Relaxed structures: WMoSeSTe2

Biaxial strain was applied to WMoSeSTe2 in the (0001) plane. Positive strain is tensile. Indices refer to the conventional cell of the ordered crystal (P3m1). The atoms and the rest of the lattice relaxed, so that the only stress is the imposed one.

WMoSeSTe2 (P3m1), +1.5% biaxial strain in the (0001) plane, relaxed in rev-vdW-DF2 (VASP):
{"group": "P3m1", "cell": {"a": 3.433, "c": 26.461}, "sites": [["Mo", "1b", "1/3", "2/3", 0.125], ["Mo", "1b", "1/3", "2/3", 0.6341], ["S", "1a", 0, 0, 0.6889], ["S", "1b", "1/3", "2/3", 0.9343], ["Se", "1a", 0, 0, 0.186], ["Se", "1b", "1/3", "2/3", 0.4404], ["Te", "1a", 0, 0, 0.0542], ["Te", "1a", 0, 0, 0.5629], ["Te", "1b", "1/3", "2/3", 0.3079], ["Te", "1b", "1/3", "2/3", 0.8079], ["W", "1a", 0, 0, 0.379], ["W", "1a", 0, 0, 0.8793]]}

WMoSeSTe2 (P3m1), +3% biaxial strain in the (0001) plane, relaxed in rev-vdW-DF2 (VASP):
{"group": "P3m1", "cell": {"a": 3.484, "c": 26.256}, "sites": [["Mo", "1b", "1/3", "2/3", 0.1249], ["Mo", "1b", "1/3", "2/3", 0.6343], ["S", "1a", 0, 0, 0.6888], ["S", "1b", "1/3", "2/3", 0.934], ["Se", "1a", 0, 0, 0.1858], ["Se", "1b", "1/3", "2/3", 0.4401], ["Te", "1a", 0, 0, 0.0544], ["Te", "1a", 0, 0, 0.5634], ["Te", "1b", "1/3", "2/3", 0.308], ["Te", "1b", "1/3", "2/3", 0.8081], ["W", "1a", 0, 0, 0.3789], ["W", "1a", 0, 0, 0.8794]]}

WMoSeSTe2 (P3m1), +4.5% biaxial strain in the (0001) plane, relaxed in rev-vdW-DF2 (VASP):
{"group": "P3m1", "cell": {"a": 3.534, "c": 26.098}, "sites": [["Mo", "1b", "1/3", "2/3", 0.1247], ["Mo", "1b", "1/3", "2/3", 0.6344], ["S", "1a", 0, 0, 0.6886], ["S", "1b", "1/3", "2/3", 0.9337], ["Se", "1a", 0, 0, 0.1853], ["Se", "1b", "1/3", "2/3", 0.4399], ["Te", "1a", 0, 0, 0.0544], ["Te", "1a", 0, 0, 0.5637], ["Te", "1b", "1/3", "2/3", 0.3086], ["Te", "1b", "1/3", "2/3", 0.8083], ["W", "1a", 0, 0, 0.379], ["W", "1a", 0, 0, 0.8794]]}

WMoSeSTe2 (P3m1), +4.5% biaxial strain in the (0001) plane, other dimensions held, relaxed in rev-vdW-DF2 (VASP):
{"group": "P3m1", "cell": {"a": 3.534, "c": 26.649}, "sites": [["Mo", "1b", "1/3", "2/3", 0.1245], ["Mo", "1b", "1/3", "2/3", 0.6346], ["S", "1a", 0, 0, 0.6878], ["S", "1b", "1/3", "2/3", 0.9324], ["Se", "1a", 0, 0, 0.184], ["Se", "1b", "1/3", "2/3", 0.4387], ["Te", "1a", 0, 0, 0.0556], ["Te", "1a", 0, 0, 0.5652], ["Te", "1b", "1/3", "2/3", 0.3098], ["Te", "1b", "1/3", "2/3", 0.8094], ["W", "1a", 0, 0, 0.3789], ["W", "1a", 0, 0, 0.8791]]}
